Crystal record: Cd3Hg3SSe5 (Cm)

Cd3Hg3SSe5 was modelled from Cd3Zn3SSe5 (Cm; itself made from CdSe by substitution) by replacing Zn by Hg.

The geometry is from HSE06 (VASP, 450 eV cutoff) under symmetry constraints. Single-point runs followed with G0W0@r2SCAN (VASP). Values from r2SCAN (VASP) and the machine-learned potential MACE-MPA-0 follow a separate relaxation.

Computing times, on virtual CPUs of a shared Intel Xeon server
Method | k-points | One run
HSE06 (VASP) | 3×2×3 | 6.5 min on 16 CPUs
r2SCAN (VASP) | 7×4×7 | 5 min on 16 CPUs
TM (VASP) | 7×4×7 | 5.3 min on 8 CPUs
B3LYP (VASP) | 4×2×4 | 12 min on 16 CPUs
G0W0@r2SCAN (VASP) | 3×2×3 | 38 min on 16 CPUs
MACE-MPA-0 | n/a | under 1 s on 1 CPU
One run is the wall time to compute the 12-atom cell from scratch, at fixed geometry with those k-points, plus any analysis of its bands, orbitals and charges, which differs between methods. Semilocal runs correct the energies, forces and stresses of HSE06 (VASP) for a coarse k-mesh, and a single run's time leaves them out.

The G0W0@r2SCAN gap is rough, as its basis and k-mesh aren't fully converged. Spin-orbit coupling is left out of the properties listed below, though the crystal holds Hg. The formation energy's elemental references include the S8 molecule. The HSE06 k-mesh is coarse, which can put its gap about 0.1 eV off.

The crystal is monoclinic (Cm). Its primitive cell in extended XYZ format, in Å:
12
Lattice="0 4.3308 0 -0.001 0 7.0699 11.2491 -2.1654 -0.0016" pbc="T T T"
S 6.233 2.165 0.858
Hg 9.979 0 3.545
Hg 2.526 0 3.556
Hg 1.249 2.165 0.027
Se 9.958 0 0.87
Se 8.701 2.165 4.427
Se 5.052 0 4.413
Se 2.559 0 0.878
Se 1.243 2.165 4.42
Cd 8.662 2.165 0.028
Cd 6.238 2.165 3.423
Cd 5.091 0 0.023

Hg has 4 Se at 2.66 to 2.68 Å.

Method | Band gap (eV) | Formation energy (eV/atom) | Volume per atom (Å³) | Bulk modulus (GPa)
HSE06 | 0.65 | −0.523 | 28.70 | n/a
G0W0@r2SCAN | 0.43 | n/a | n/a | n/a
r2SCAN | 0.14 | −0.495 | 28.71 | n/a
MACE-MPA-0 | n/a | −0.422 | 30.00 | 40

In HSE06 the valence edge is mainly Se p; the conduction edge is mainly Hg s, Se s and Cd s.

At 0 K, MACE-MPA-0 finds no imaginary vibration in a supercell of 24 atoms.